Relaxed structures: GeS

Biaxial strain was applied to GeS in the (100) plane. Positive strain is tensile. The atoms and the rest of the lattice relaxed, so that the only stress is the imposed one.

GeS (Pnma), relaxed in rev-vdW-DF2 (VASP):
{"group": "Pnma", "cell": {"a": 10.565, "b": 3.685, "c": 4.277}, "sites": [["Ge", "4c", 0.1229, 0.75, 0.6258], ["S", "4c", 0.1495, 0.25, 0.0036]]}

GeS (Pnma), +1% biaxial strain in the (100) plane, relaxed in rev-vdW-DF2 (VASP):
{"group": "Pnma", "cell": {"a": 10.522, "b": 3.722, "c": 4.32}, "sites": [["Ge", "4c", 0.1227, 0.75, 0.6282], ["S", "4c", 0.1496, 0.25, 0.0008]]}

GeS (Pnma), +2% biaxial strain in the (100) plane, relaxed in rev-vdW-DF2 (VASP):
{"group": "Pnma", "cell": {"a": 10.47, "b": 3.759, "c": 4.363}, "sites": [["Ge", "4c", 0.1222, 0.75, 0.6309], ["S", "4c", 0.1498, 0.25, 0.9974]]}

GeS (Pnma), +3% biaxial strain in the (100) plane, relaxed in rev-vdW-DF2 (VASP):
{"group": "Pnma", "cell": {"a": 10.416, "b": 3.796, "c": 4.405}, "sites": [["Ge", "4c", 0.1218, 0.75, 0.6322], ["S", "4c", 0.15, 0.25, 0.9932]]}

GeS (Pnma), +3% biaxial strain in the (100) plane, other dimensions held, relaxed in rev-vdW-DF2 (VASP):
{"group": "Pnma", "cell": {"a": 10.565, "b": 3.796, "c": 4.405}, "sites": [["Ge", "4c", 0.1241, 0.75, 0.6327], ["S", "4c", 0.1508, 0.25, 0.9951]]}
